Relaxed structures: BaAuAgGe2

In BaAuAgGe2, every Ag atom was replaced by Li, Pd or Cd. Each began in the structure of BaAuAgGe2, and the atoms and the lattice relaxed within its symmetry.

BaAuAgGe2 (I-4m2), relaxed in PBEsol (Quantum ESPRESSO):
{"group": "I-4m2", "cell": {"a": 4.568, "c": 10.585}, "sites": [["Ag", "2c", 0, 0.5, 0.25], ["Au", "2d", 0, 0.5, 0.75], ["Ba", "2a", 0, 0, 0], ["Ge", "4e", 0, 0, 0.3782]]}

BaAuAgGe2 (I-4m2), relaxed in TM (VASP):
{"group": "I-4m2", "cell": {"a": 4.554, "c": 10.607}, "sites": [["Ag", "2c", 0, 0.5, 0.25], ["Au", "2d", 0, 0.5, 0.75], ["Ba", "2a", 0, 0, 0], ["Ge", "4e", 0, 0, 0.3819]]}

BaAuLiGe2 (I-4m2), relaxed in PBEsol (Quantum ESPRESSO):
{"group": "I-4m2", "cell": {"a": 4.513, "c": 10.629}, "sites": [["Au", "2d", 0, 0.5, 0.75], ["Ba", "2a", 0, 0, 0], ["Ge", "4e", 0, 0, 0.3813], ["Li", "2c", 0, 0.5, 0.25]]}

BaAuLiGe2 (I-4m2), relaxed in TM (VASP):
{"group": "I-4m2", "cell": {"a": 4.518, "c": 10.595}, "sites": [["Au", "2d", 0, 0.5, 0.75], ["Ba", "2a", 0, 0, 0], ["Ge", "4e", 0, 0, 0.383], ["Li", "2c", 0, 0.5, 0.25]]}

BaAuPdGe2 (I-4m2), relaxed in PBEsol (Quantum ESPRESSO):
{"group": "I-4m2", "cell": {"a": 4.548, "c": 10.375}, "sites": [["Au", "2d", 0, 0.5, 0.75], ["Ba", "2a", 0, 0, 0], ["Ge", "4e", 0, 0, 0.3697], ["Pd", "2c", 0, 0.5, 0.25]]}

BaAuCdGe2 (I-4m2), relaxed in PBEsol (Quantum ESPRESSO):
{"group": "I-4m2", "cell": {"a": 4.56, "c": 10.984}, "sites": [["Au", "2d", 0, 0.5, 0.75], ["Ba", "2a", 0, 0, 0], ["Cd", "2c", 0, 0.5, 0.25], ["Ge", "4e", 0, 0, 0.3839]]}

BaAuCdGe2 (I-4m2), relaxed in TM (VASP):
{"group": "I-4m2", "cell": {"a": 4.547, "c": 11.025}, "sites": [["Au", "2d", 0, 0.5, 0.75], ["Ba", "2a", 0, 0, 0], ["Cd", "2c", 0, 0.5, 0.25], ["Ge", "4e", 0, 0, 0.3854]]}
